Relaxed structures: InGaO3

Biaxial strain was applied to InGaO3 in the (0001) plane. Positive strain is tensile. The atoms and the rest of the lattice relaxed, so that the only stress is the imposed one.

InGaO3 (R32), -2% biaxial strain in the (0001) plane, relaxed in PBEsol (VASP):
{"group": "R32", "cell": {"a": 5.178, "c": 14.187}, "sites": [["Ga", "6c", 0, 0, 0.3958], ["In", "6c", 0, 0, 0.1059], ["O", "9d", 0, 0.3243, 0], ["O", "9e", 0, 0.7216, 0.5]]}

InGaO3 (R32), -1% biaxial strain in the (0001) plane, relaxed in PBEsol (VASP):
{"group": "R32", "cell": {"a": 5.231, "c": 14.049}, "sites": [["Ga", "6c", 0, 0, 0.3952], ["In", "6c", 0, 0, 0.107], ["O", "9d", 0, 0.3238, 0], ["O", "9e", 0, 0.722, 0.5]]}

InGaO3 (R32), +1% biaxial strain in the (0001) plane, relaxed in PBEsol (VASP):
{"group": "R32", "cell": {"a": 5.337, "c": 13.787}, "sites": [["Ga", "6c", 0, 0, 0.3941], ["In", "6c", 0, 0, 0.109], ["O", "9d", 0, 0.323, 0], ["O", "9e", 0, 0.7226, 0.5]]}

InGaO3 (R32), +2% biaxial strain in the (0001) plane, relaxed in PBEsol (VASP):
{"group": "R32", "cell": {"a": 5.389, "c": 13.663}, "sites": [["Ga", "6c", 0, 0, 0.3937], ["In", "6c", 0, 0, 0.11], ["O", "9d", 0, 0.3227, 0], ["O", "9e", 0, 0.7227, 0.5]]}

InGaO3 (R32), +2% biaxial strain in the (0001) plane, other dimensions held, relaxed in PBEsol (VASP):
{"group": "R32", "cell": {"a": 5.389, "c": 13.915}, "sites": [["Ga", "6c", 0, 0, 0.3945], ["In", "6c", 0, 0, 0.1088], ["O", "9d", 0, 0.3227, 0], ["O", "9e", 0, 0.7223, 0.5]]}
